Hexagonal MgHf5 from first principles

This crystal was modelled from ScAg5 (P-62m) by replacing Sc by Mg, then replacing Ag by Hf.

Structure relaxed by r2SCAN in the program VASP. Also run on that structure: the hybrid HSE06 (VASP). Relaxed separately: PBEsol (VASP) and the machine-learned potential MACE-MPA-0.

Computing times, on virtual CPUs of a shared Intel Xeon server
Method | k-points | One run
r2SCAN (VASP) | 9×9×9 | not given
r2SCAN (GPAW) | 9×9×9 | 2.4 min on 6 CPUs
PBEsol (VASP) | 9×9×9 | not given
SCAN (VASP) | 9×9×9 | not given
OFR2 (VASP) | 9×9×9 | not given
HSE06 (VASP) | 8×8×8 | not given
HSE12 (VASP) | 8×8×8 | not given
MACE-MPA-0 | n/a | under 1 s on 1 CPU
One run is the wall time to compute the 6-atom cell from scratch, at fixed geometry with those k-points, plus any analysis of its bands, orbitals and charges, which differs between methods. HSE06 (VASP) takes its exact exchange from every second k-point along each axis. HSE12 (VASP) takes its exact exchange from every second k-point along each axis.

HSE06 tends to make a metal's bands too wide and its moments too large, so a GGA is often nearer to measurement. The density of states is a broadened average over interpolated bands, and can be 20% or more from the value at the Fermi level itself.

The crystal is hexagonal (P-62m). Its primitive cell in JSON:
{"lattice_angstrom": [[2.7426, -4.7503, 0.0], [2.7426, 4.7503, 0.0], [0.0, 0.0, 5.0619]], "species": ["Mg", "Hf", "Hf", "Hf", "Hf", "Hf"], "fractional": [[0.0, 0.0, 0.0], [0.3333, 0.6667, 0.0], [0.6667, 0.3333, 0.0], [0.3287, 0.0, 0.5], [0.6713, 0.6713, 0.5], [0.0, 0.3287, 0.5]]}

Property | Method and value
Formation energy (eV/atom) | r2SCAN gives 0.071, PBEsol gives 0.067, MACE-MPA-0 gives 0.050
Volume per atom (Å³) | r2SCAN gives 21.98, PBEsol gives 21.32, MACE-MPA-0 gives 22.14
Bulk modulus (GPa) | MACE-MPA-0 gives 105
Density of states at E_F (states/eV per atom) | r2SCAN gives 0.77, HSE06 gives 0.52, PBEsol gives 0.91
Highest phonon at Γ (cm⁻¹) | PBEsol gives 260, MACE-MPA-0 gives 249

It has no band gap in r2SCAN, and the states at the Fermi level are mainly Hf d. It has none in HSE06 or HSE12 either.

At 0 K, PBEsol finds no imaginary vibration at the zone centre. In r2SCAN it is unstable against its elements.